Relaxed structures: BeZn3SeTe3

One point defect at a time was put into BeZn3SeTe3: Se vacancy; Se-on-Te antisite (next to 4 Zn). The perfect cell has 32 atoms. Its lattice was held, and the atoms relaxed.

BeZn3SeTe3 (Cm), relaxed in r2SCAN+D4:
{"group": "Cm", "cell": {"a": 15.337, "b": 4.143, "c": 7.169, "beta": 117.48}, "sites": [["Be", "2a", 0.0096, 0.5, 0.8476], ["Se", "2a", 0.178, 0.5, 0.0141], ["Te", "2a", 0.1881, 0, 0.5161], ["Te", "2a", 0.4338, 0, 0.0876], ["Te", "2a", 0.4478, 0.5, 0.631], ["Zn", "2a", 0.2401, 0, 0.918], ["Zn", "2a", 0.2542, 0.5, 0.4052], ["Zn", "2a", 0.4984, 0.5, 0.3305]]}

A neutral Se vacancy in BeZn3SeTe3 (Cm), 32-atom cell, relaxed in HSE06:
31
Lattice="-3.3824 -4.1718 6.3887 3.3824 -4.1718 -6.3887 12.1413 4.1718 6.3162" pbc="T T T"
Zn 8.884 -2.15 -2.161
Zn 1.241 -4.164 -1.95
Te 3.497 -3.843 -0.794
Zn 3.647 -6.02 0.55
Zn 11.333 0.004 0.632
Zn 3.297 -1.891 1.004
Be -0.384 -6.256 1.073
Be 7.314 -4.14 1.069
Be 7.327 -0.007 1.077
Te 6.064 -2.053 1.634
Te 13.806 0.042 1.697
Se 1.637 -6.362 2.081
Se 9.357 0.011 2.147
Zn 2.343 -0.491 2.809
Zn 9.571 -2.066 3.543
Zn 9.559 2.115 3.49
Zn 1.893 -4.854 3.936
Zn 5.48 -2.024 4.18
Zn -2.236 -4.083 4.292
Te 11.856 2.131 4.847
Te 11.861 -2.036 4.94
Te 4.173 -4.194 4.994
Te 4.05 -0.006 4.974
Te 7.768 -2.111 5.448
Te 0.037 -4.054 5.502
Te 7.808 2.081 5.46
Zn 7.938 -0.03 6.983
Be 11.047 2.128 7.08
Te 10.434 -0.008 8.015
Te 2.703 -2.068 8.051
Se 5.975 0.032 8.519

A neutral Se vacancy in BeZn3SeTe3 (Cm), 32-atom cell, relaxed in PBEsol:
31
Lattice="-3.3401 -4.1275 6.3131 3.3401 -4.1275 -6.3131 12.0183 4.1275 6.2569" pbc="T T T"
Zn 8.781 -2.13 -2.121
Zn 1.235 -4.123 -1.927
Te 3.487 -3.791 -0.805
Zn 3.61 -5.946 0.546
Zn 11.22 -0.003 0.641
Zn 3.252 -1.879 1.003
Be -0.384 -6.191 1.062
Be 7.228 -4.095 1.064
Be 7.242 -0.001 1.069
Te 5.973 -2.027 1.619
Te 13.658 0.047 1.702
Se 1.637 -6.308 2.059
Se 9.263 0.011 2.136
Zn 2.301 -0.49 2.768
Zn 9.477 -2.044 3.511
Zn 9.465 2.094 3.462
Zn 1.875 -4.794 3.886
Zn 5.425 -1.99 4.143
Zn -2.206 -4.045 4.249
Te 11.744 2.101 4.79
Te 4.135 -4.141 4.929
Te 11.739 -2.014 4.884
Te 3.98 -0.003 4.903
Te 7.688 -2.091 5.394
Te 7.726 2.053 5.406
Te 0.04 -4.017 5.46
Zn 7.878 -0.033 6.92
Be 10.969 2.105 7.025
Te 10.336 -0.016 7.948
Te 2.671 -2.043 7.969
Se 5.925 0.034 8.429

A neutral Se vacancy in BeZn3SeTe3 (Cm), 32-atom cell, relaxed in r2SCAN:
31
Lattice="-3.3665 -4.1607 6.3641 3.3665 -4.1607 -6.3641 12.1156 4.1607 6.3086" pbc="T T T"
Zn 8.85 -2.146 -2.145
Zn 1.228 -4.153 -1.939
Te 3.466 -3.831 -0.772
Zn 3.633 -6.003 0.56
Zn 11.306 -0.004 0.642
Zn 3.278 -1.873 1.002
Be -0.378 -6.247 1.073
Be 7.292 -4.128 1.074
Be 7.309 -0.007 1.082
Te 6.031 -2.045 1.639
Te 13.763 0.036 1.718
Se 1.645 -6.355 2.09
Se 9.344 0.011 2.158
Zn 2.363 -0.483 2.777
Zn 9.554 -2.063 3.545
Zn 9.54 2.11 3.496
Zn 1.896 -4.832 3.919
Zn 5.478 -2.015 4.176
Zn -2.222 -4.075 4.274
Te 11.834 2.127 4.834
Te 11.836 -2.035 4.924
Te 4.035 -0.01 4.941
Te 4.168 -4.179 4.963
Te 7.753 -2.108 5.442
Te 7.779 2.071 5.447
Te 0.044 -4.031 5.474
Zn 7.93 -0.03 6.969
Be 11.055 2.12 7.082
Te 2.688 -2.062 8.032
Te 10.411 -0.011 8.005
Se 5.976 0.031 8.502

A neutral Se vacancy in BeZn3SeTe3 (Cm), 32-atom cell, relaxed in r2SCAN+D4:
31
Lattice="-3.3528 -4.1426 6.3365 3.3528 -4.1426 -6.3365 12.0696 4.1426 6.2829" pbc="T T T"
Zn 8.813 -2.134 -2.133
Zn 1.228 -4.139 -1.939
Te 3.463 -3.818 -0.78
Zn 3.621 -5.979 0.559
Zn 11.266 -0.004 0.644
Zn 3.246 -1.879 1.009
Be -0.374 -6.219 1.066
Be 7.261 -4.107 1.069
Be 7.278 -0.004 1.075
Te 5.999 -2.033 1.63
Te 13.717 0.036 1.707
Se 1.641 -6.33 2.081
Se 9.306 0.012 2.148
Zn 2.319 -0.495 2.785
Zn 9.517 -2.053 3.527
Zn 9.503 2.103 3.48
Zn 1.887 -4.801 3.897
Zn 5.46 -2 4.161
Zn -2.211 -4.058 4.256
Te 11.793 2.114 4.809
Te 4.152 -4.153 4.939
Te 11.789 -2.026 4.899
Te 4.01 -0.007 4.918
Te 7.726 -2.097 5.421
Te 7.75 2.063 5.425
Te 0.043 -4.022 5.462
Zn 7.91 -0.027 6.944
Be 11.038 2.111 7.057
Te 2.681 -2.051 7.999
Te 10.383 -0.01 7.973
Se 5.954 0.033 8.463

A neutral Se-on-Te antisite (next to 4 Zn) in BeZn3SeTe3 (Cm), 32-atom cell, relaxed in HSE06:
32
Lattice="-3.3824 -4.1718 6.3887 3.3824 -4.1718 -6.3887 12.1413 4.1718 6.3162" pbc="T T T"
Zn 5.139 -4.172 -2.748
Zn 8.851 -2.087 -2.178
Zn 1.24 -4.172 -2.058
Se 3.417 -4.172 -0.907
Zn 3.577 -6.173 0.558
Zn 3.577 -2.171 0.558
Zn 11.361 0 0.616
Be 7.303 0 1.047
Be -0.43 -6.255 1.104
Be 7.336 -4.172 1.072
Be -0.43 -2.089 1.104
Te 6.042 -2.101 1.638
Te 13.844 0 1.652
Se 9.343 0 2.124
Se 1.601 -6.259 2.161
Se 1.601 -2.085 2.161
Zn 9.603 -2.073 3.543
Zn 9.603 2.073 3.543
Zn 1.806 -4.172 3.561
Zn 5.469 -2.085 4.211
Te 11.891 -2.062 4.942
Te 11.891 2.062 4.942
Te 4.085 -4.172 4.962
Te 4.073 0 4.977
Te 7.774 -2.091 5.438
Te 7.774 2.091 5.438
Te 0.011 -4.172 5.481
Zn 7.971 0 6.982
Te 2.659 -2.071 8.026
Te 10.438 0 8.008
Se 5.988 0 8.53
Zn 9.854 0 10.575

A neutral Se-on-Te antisite (next to 4 Zn) in BeZn3SeTe3 (Cm), 32-atom cell, relaxed in PBEsol:
32
Lattice="-3.3401 -4.1275 6.3131 3.3401 -4.1275 -6.3131 12.0183 4.1275 6.2569" pbc="T T T"
Zn 5.084 -4.127 -2.713
Zn 8.754 -2.065 -2.145
Zn 1.227 -4.127 -2.032
Se 3.38 -4.127 -0.893
Zn 3.541 -6.107 0.559
Zn 3.541 -2.148 0.559
Zn 11.243 0 0.625
Be 7.222 0 1.042
Be -0.428 -6.189 1.089
Be 7.261 -4.127 1.068
Be -0.428 -2.066 1.089
Te 5.972 -2.079 1.626
Te 13.69 0 1.65
Se 1.595 -6.193 2.143
Se 1.595 -2.062 2.143
Se 9.253 0 2.114
Zn 1.792 -4.127 3.522
Zn 9.508 -2.05 3.513
Zn 9.508 2.05 3.513
Zn 5.414 -2.062 4.168
Te 4.043 -4.127 4.899
Te 11.768 -2.038 4.887
Te 4.034 0 4.915
Te 11.768 2.038 4.887
Te 0.012 -4.127 5.419
Te 7.695 -2.069 5.384
Te 7.695 2.069 5.384
Zn 7.894 0 6.915
Te 2.632 -2.048 7.939
Te 10.328 0 7.929
Se 5.943 0 8.448
Zn 9.757 0 10.464

A neutral Se-on-Te antisite (next to 4 Zn) in BeZn3SeTe3 (Cm), 32-atom cell, relaxed in r2SCAN:
32
Lattice="-3.3665 -4.1607 6.3641 3.3665 -4.1607 -6.3641 12.1156 4.1607 6.3086" pbc="T T T"
Zn 5.126 -4.161 -2.731
Zn 8.827 -2.082 -2.161
Zn 1.236 -4.161 -2.05
Se 3.403 -4.161 -0.902
Zn 3.566 -6.156 0.558
Zn 3.566 -2.165 0.558
Zn 11.33 0 0.625
Be -0.427 -6.238 1.101
Be 7.319 -4.161 1.079
Be -0.427 -2.083 1.101
Be 7.285 0 1.053
Te 6.012 -2.096 1.642
Te 13.794 0 1.666
Se 9.33 0 2.134
Se 1.608 -6.241 2.163
Se 1.608 -2.08 2.163
Zn 9.587 -2.067 3.545
Zn 9.587 2.067 3.545
Zn 1.811 -4.161 3.555
Zn 5.46 -2.079 4.203
Te 4.083 -4.161 4.937
Te 11.868 -2.056 4.925
Te 11.868 2.056 4.925
Te 4.07 0 4.95
Te 7.756 -2.085 5.428
Te 7.756 2.085 5.428
Te 0.013 -4.161 5.461
Zn 7.954 0 6.967
Te 2.645 -2.065 8.007
Te 10.403 0 7.996
Se 5.991 0 8.517
Zn 9.841 0 10.55

A neutral Se-on-Te antisite (next to 4 Zn) in BeZn3SeTe3 (Cm), 32-atom cell, relaxed in r2SCAN+D4:
32
Lattice="-3.3528 -4.1426 6.3365 3.3528 -4.1426 -6.3365 12.0696 4.1426 6.2829" pbc="T T T"
Zn 5.105 -4.143 -2.721
Zn 8.793 -2.073 -2.151
Zn 1.233 -4.143 -2.04
Se 3.391 -4.143 -0.897
Zn 3.553 -6.129 0.56
Zn 3.553 -2.156 0.56
Zn 11.288 0 0.629
Be 7.256 0 1.049
Be -0.426 -6.211 1.095
Be 7.291 -4.143 1.074
Be -0.426 -2.074 1.095
Te 5.99 -2.087 1.635
Te 13.742 0 1.66
Se 9.293 0 2.126
Se 1.602 -6.215 2.153
Se 1.602 -2.07 2.153
Zn 1.804 -4.143 3.539
Zn 9.55 -2.058 3.529
Zn 9.55 2.058 3.529
Zn 5.44 -2.069 4.186
Te 4.065 -4.143 4.915
Te 11.821 -2.047 4.904
Te 4.052 0 4.929
Te 11.821 2.047 4.904
Te 0.013 -4.143 5.439
Te 7.727 -2.077 5.406
Te 7.727 2.077 5.406
Zn 7.926 0 6.941
Te 2.637 -2.056 7.972
Te 10.366 0 7.962
Se 5.968 0 8.481
Zn 9.804 0 10.506
